Relaxed structures: InAs

In InAs, a fraction x of the In atoms was replaced by Ga. Every composition used one cell of 8 atoms with 4 of these sites, and the atoms and the lattice relaxed.

InAs (P42/mnm), relaxed in HSE06 (our DFT code):
{"group": "P4_2/mnm", "cell": {"a": 7.457, "c": 4.324}, "sites": [["As", "4g", 0.1806, 0.8194, 0], ["In", "4f", 0.1778, 0.1778, 0]]}

InAs (P42/mnm), relaxed in LDA (GPAW):
{"group": "P4_2/mnm", "cell": {"a": 7.339, "c": 4.266}, "sites": [["As", "4g", 0.1805, 0.8195, 0], ["In", "4f", 0.1784, 0.1784, 0]]}

In3GaAs4 (Amm2), relaxed in HSE06 (our DFT code):
{"group": "Amm2", "cell": {"a": 4.245, "b": 10.484, "c": 10.266}, "sites": [["As", "2b", 0.5, 0, 0.3076], ["As", "2b", 0.5, 0, 0.6789], ["As", "4d", 0, 0.1759, 0.0095], ["Ga", "2a", 0, 0, 0.1757], ["In", "2a", 0, 0, 0.8246], ["In", "4e", 0.5, 0.1788, 0.4971]]}

InGaAs2 (Cmmm), relaxed in HSE06 (our DFT code):
{"group": "Cmmm", "cell": {"a": 9.993, "b": 10.415, "c": 4.161}, "sites": [["As", "4g", 0.1913, 0, 0], ["As", "4j", 0, 0.329, 0.5], ["Ga", "4h", 0.1737, 0.5, 0.5], ["In", "4i", 0, 0.1791, 0]]}

InGaAs2 (Cmmm), relaxed in PBEsol (our DFT code):
{"group": "Cmmm", "cell": {"a": 9.933, "b": 10.402, "c": 4.15}, "sites": [["As", "4g", 0.1913, 0, 0], ["As", "4j", 0, 0.3293, 0.5], ["Ga", "4h", 0.174, 0.5, 0.5], ["In", "4i", 0, 0.1794, 0]]}

InGaAs2 (Cmmm), relaxed in LDA (GPAW):
{"group": "Cmmm", "cell": {"a": 9.845, "b": 10.298, "c": 4.119}, "sites": [["As", "4g", 0.1906, 0, 0], ["As", "4j", 0, 0.3281, 0.5], ["Ga", "4h", 0.1742, 0.5, 0.5], ["In", "4i", 0, 0.1794, 0]]}

InGa3As4 (Amm2), relaxed in HSE06 (our DFT code) (doubtful: two programs disagree under PBEsol):
{"group": "Amm2", "cell": {"a": 4.091, "b": 9.916, "c": 10.115}, "sites": [["As", "2b", 0.5, 0, 0.3169], ["As", "2b", 0.5, 0, 0.6693], ["As", "4d", 0, 0.1868, 0.0087], ["Ga", "2a", 0, 0, 0.1779], ["Ga", "4e", 0.5, 0.1752, 0.4977], ["In", "2a", 0, 0, 0.8231]]}

GaAs (P42/mnm), relaxed in LDA (GPAW):
{"group": "P4_2/mnm", "cell": {"a": 6.877, "c": 3.989}, "sites": [["As", "4g", 0.1825, 0.8175, 0], ["Ga", "4f", 0.1758, 0.1758, 0]]}
